Relaxed structures: ScGaN2

A uniaxial stress strained ScGaN2 along [1-100]. Positive strain is tensile. The atoms and the rest of the lattice relaxed, so that the only stress is the imposed one.

ScGaN2 (P3m1), relaxed in HSE06 (VASP):
{"group": "P3m1", "cell": {"a": 3.368, "c": 5.256}, "sites": [["Ga", "1b", "1/3", "2/3", 0.4993], ["N", "1a", 0, 0, 0.3947], ["N", "1b", "1/3", "2/3", 0.869], ["Sc", "1a", 0, 0, 0.987]]}

ScGaN2 (P3m1), -1.5% uniaxial strain along [1-100], relaxed in r2SCAN (VASP):
{"group": "Cm", "cell": {"a": 5.754, "b": 3.387, "c": 5.296, "beta": 90.05}, "sites": [["Ga", "2a", 0.0004, 0, 0.5003], ["N", "2a", 0.0018, 0, 0.1329], ["N", "2a", 0.1655, 0.5, 0.6056], ["Sc", "2a", 0.1656, 0.5, 0.0111]]}

ScGaN2 (P3m1), -1.5% uniaxial strain along [1-100], relaxed in PBEsol (Quantum ESPRESSO):
{"group": "Cm", "cell": {"a": 5.73, "b": 3.373, "c": 5.256, "beta": 90.06}, "sites": [["Ga", "2a", 0.0005, 0, 0.5011], ["N", "2a", 0.0018, 0, 0.1309], ["N", "2a", 0.1655, 0.5, 0.6063], ["Sc", "2a", 0.1656, 0.5, 0.0117]]}

ScGaN2 (P3m1), -1.5% uniaxial strain along [1-100], relaxed in LDA (VASP):
{"group": "Cm", "cell": {"a": 5.684, "b": 3.346, "c": 5.219, "beta": 90.07}, "sites": [["Ga", "2a", 0.0005, 0, 0.5015], ["N", "2a", 0.0018, 0, 0.1322], ["N", "2a", 0.1655, 0.5, 0.6053], ["Sc", "2a", 0.1656, 0.5, 0.011]]}

ScGaN2 (P3m1), -1.5% uniaxial strain along [1-100], relaxed in HSE06 (VASP):
{"group": "Cm", "cell": {"a": 5.745, "b": 3.382, "c": 5.287, "beta": 90.05}, "sites": [["Ga", "2a", 0.0004, 0, 0.5], ["N", "2a", 0.0018, 0, 0.1324], ["N", "2a", 0.1656, 0.5, 0.6062], ["Sc", "2a", 0.1656, 0.5, 0.0114]]}

ScGaN2 (P3m1), -3% uniaxial strain along [1-100], relaxed in r2SCAN (VASP):
{"group": "Cm", "cell": {"a": 5.667, "b": 3.405, "c": 5.322, "beta": 90.13}, "sites": [["Ga", "2a", 0.0009, 0, 0.4997], ["N", "2a", 0.0039, 0, 0.1341], ["N", "2a", 0.1642, 0.5, 0.6064], ["Sc", "2a", 0.1643, 0.5, 0.0098]]}

ScGaN2 (P3m1), -3% uniaxial strain along [1-100], relaxed in PBEsol (Quantum ESPRESSO):
{"group": "Cm", "cell": {"a": 5.642, "b": 3.39, "c": 5.284, "beta": 90.15}, "sites": [["Ga", "2a", 0.0011, 0, 0.5004], ["N", "2a", 0.0039, 0, 0.1322], ["N", "2a", 0.1641, 0.5, 0.6072], ["Sc", "2a", 0.1643, 0.5, 0.0102]]}

ScGaN2 (P3m1), -3% uniaxial strain along [1-100], relaxed in LDA (VASP):
{"group": "Cm", "cell": {"a": 5.597, "b": 3.363, "c": 5.247, "beta": 90.17}, "sites": [["Ga", "2a", 0.0012, 0, 0.5008], ["N", "2a", 0.0038, 0, 0.1336], ["N", "2a", 0.1641, 0.5, 0.6061], ["Sc", "2a", 0.1642, 0.5, 0.0094]]}

ScGaN2 (P3m1), -3% uniaxial strain along [1-100], relaxed in HSE06 (VASP):
{"group": "Cm", "cell": {"a": 5.658, "b": 3.4, "c": 5.312, "beta": 90.12}, "sites": [["Ga", "2a", 0.0009, 0, 0.4994], ["N", "2a", 0.0038, 0, 0.1336], ["N", "2a", 0.1643, 0.5, 0.6069], ["Sc", "2a", 0.1643, 0.5, 0.01]]}

ScGaN2 (P3m1), -4.5% uniaxial strain along [1-100], relaxed in r2SCAN (VASP):
{"group": "Cm", "cell": {"a": 5.579, "b": 3.427, "c": 5.343, "beta": 90.24}, "sites": [["Ga", "2a", 0.0017, 0, 0.4991], ["N", "2a", 0.0061, 0, 0.1351], ["N", "2a", 0.1627, 0.5, 0.6071], ["Sc", "2a", 0.1628, 0.5, 0.0087]]}

ScGaN2 (P3m1), -4.5% uniaxial strain along [1-100], relaxed in PBEsol (Quantum ESPRESSO):
{"group": "Cm", "cell": {"a": 5.555, "b": 3.412, "c": 5.306, "beta": 90.27}, "sites": [["Ga", "2a", 0.0018, 0, 0.4998], ["N", "2a", 0.0061, 0, 0.1333], ["N", "2a", 0.1626, 0.5, 0.608], ["Sc", "2a", 0.1627, 0.5, 0.0089]]}

ScGaN2 (P3m1), -4.5% uniaxial strain along [1-100], relaxed in LDA (VASP):
{"group": "Cm", "cell": {"a": 5.511, "b": 3.384, "c": 5.27, "beta": 90.3}, "sites": [["Ga", "2a", 0.002, 0, 0.5002], ["N", "2a", 0.0061, 0, 0.1347], ["N", "2a", 0.1627, 0.5, 0.6069], ["Sc", "2a", 0.1626, 0.5, 0.0082]]}

ScGaN2 (P3m1), -4.5% uniaxial strain along [1-100], relaxed in HSE06 (VASP):
{"group": "Cm", "cell": {"a": 5.57, "b": 3.422, "c": 5.332, "beta": 90.2}, "sites": [["Ga", "2a", 0.0016, 0, 0.4989], ["N", "2a", 0.006, 0, 0.1346], ["N", "2a", 0.1628, 0.5, 0.6076], ["Sc", "2a", 0.1628, 0.5, 0.009]]}

ScGaN2 (P3m1), -4.5% uniaxial strain along [1-100], other dimensions held, relaxed in r2SCAN (VASP):
{"group": "Cm", "cell": {"a": 5.579, "b": 3.373, "c": 5.266, "beta": 90.0}, "sites": [["Ga", "2a", 0.0013, 0, 0.4995], ["N", "2a", 0.0048, 0, 0.8653], ["N", "2a", 0.163, 0.5, 0.394], ["Sc", "2a", 0.1642, 0.5, 0.9912]]}

ScGaN2 (P3m1), -4.5% uniaxial strain along [1-100], other dimensions held, relaxed in PBEsol (Quantum ESPRESSO):
{"group": "Cm", "cell": {"a": 5.555, "b": 3.358, "c": 5.223, "beta": 90.0}, "sites": [["Ga", "2a", 0.0014, 0, 0.4986], ["N", "2a", 0.0049, 0, 0.8673], ["N", "2a", 0.1628, 0.5, 0.3935], ["Sc", "2a", 0.1642, 0.5, 0.9906]]}

ScGaN2 (P3m1), -4.5% uniaxial strain along [1-100], other dimensions held, relaxed in LDA (VASP):
{"group": "Cm", "cell": {"a": 5.511, "b": 3.332, "c": 5.186, "beta": 90.0}, "sites": [["Ga", "2a", 0.0015, 0, 0.4982], ["N", "2a", 0.0048, 0, 0.8659], ["N", "2a", 0.1628, 0.5, 0.3946], ["Sc", "2a", 0.1642, 0.5, 0.9913]]}

ScGaN2 (P3m1), -4.5% uniaxial strain along [1-100], other dimensions held, relaxed in HSE06 (VASP):
{"group": "Cm", "cell": {"a": 5.57, "b": 3.368, "c": 5.257, "beta": 90.0}, "sites": [["Ga", "2a", 0.0013, 0, 0.4998], ["N", "2a", 0.0047, 0, 0.8658], ["N", "2a", 0.1631, 0.5, 0.3935], ["Sc", "2a", 0.1641, 0.5, 0.9909]]}
